Relaxed structures: MgY2Ag

The crystal structure of MgY2Ag was changed from P4/mmm to P4mm, Fm-3m or Amm2. The composition was held, and the atoms and the lattice relaxed within each structure's symmetry.

MgY2Ag (P4/mmm), relaxed in r2SCAN (VASP):
{"group": "P4/mmm", "cell": {"a": 3.717, "c": 7.41}, "sites": [["Ag", "1d", 0.5, 0.5, 0.5], ["Mg", "1c", 0.5, 0.5, 0], ["Y", "2g", 0, 0, 0.2647]]}

MgY2Ag (P4/mmm), relaxed in PBEsol (GPAW):
{"group": "P4/mmm", "cell": {"a": 3.68, "c": 7.224}, "sites": [["Ag", "1d", 0.5, 0.5, 0.5], ["Mg", "1c", 0.5, 0.5, 0], ["Y", "2g", 0, 0, 0.2623]]}

MgY2Ag (P4/mmm), relaxed in OFR2 (VASP):
{"group": "P4/mmm", "cell": {"a": 3.685, "c": 7.303}, "sites": [["Ag", "1d", 0.5, 0.5, 0.5], ["Mg", "1c", 0.5, 0.5, 0], ["Y", "2g", 0, 0, 0.2634]]}

MgY2Ag (P4mm), relaxed in PBEsol (GPAW):
{"group": "P4mm", "cell": {"a": 3.621, "c": 7.48}, "sites": [["Ag", "1b", 0.5, 0.5, 0.7614], ["Mg", "1a", 0, 0, 0.5739], ["Y", "1a", 0, 0, 0.9994], ["Y", "1b", 0.5, 0.5, 0.3063]]}

MgY2Ag (P4mm), relaxed in OFR2 (VASP):
{"group": "P4mm", "cell": {"a": 3.635, "c": 7.535}, "sites": [["Ag", "1b", 0.5, 0.5, 0.7596], ["Mg", "1a", 0, 0, 0.5747], ["Y", "1a", 0, 0, 0.9977], ["Y", "1b", 0.5, 0.5, 0.3091]]}

MgY2Ag (Fm-3m), relaxed in PBEsol (GPAW):
{"group": "Fm-3m", "cell": {"a": 7.323}, "sites": [["Ag", "4b", 0, 0, 0.5], ["Mg", "4a", 0, 0, 0], ["Y", "8c", 0.25, 0.25, 0.25]]}

MgY2Ag (Fm-3m), relaxed in OFR2 (VASP):
{"group": "Fm-3m", "cell": {"a": 7.355}, "sites": [["Ag", "4b", 0, 0, 0.5], ["Mg", "4a", 0, 0, 0], ["Y", "8c", 0.25, 0.25, 0.25]]}

MgY2Ag (Amm2), relaxed in PBEsol (GPAW):
{"group": "Amm2", "cell": {"a": 4.799, "b": 3.499, "c": 11.848}, "sites": [["Ag", "2b", 0.5, 0, 0.5917], ["Mg", "2a", 0, 0, 0.7268], ["Y", "2a", 0, 0, 0.0008], ["Y", "2b", 0.5, 0, 0.3216]]}

MgY2Ag (Amm2), relaxed in OFR2 (VASP):
{"group": "Amm2", "cell": {"a": 4.782, "b": 3.601, "c": 11.791}, "sites": [["Ag", "2b", 0.5, 0, 0.5905], ["Mg", "2a", 0, 0, 0.7279], ["Y", "2a", 0, 0, 0.0026], ["Y", "2b", 0.5, 0, 0.3197]]}
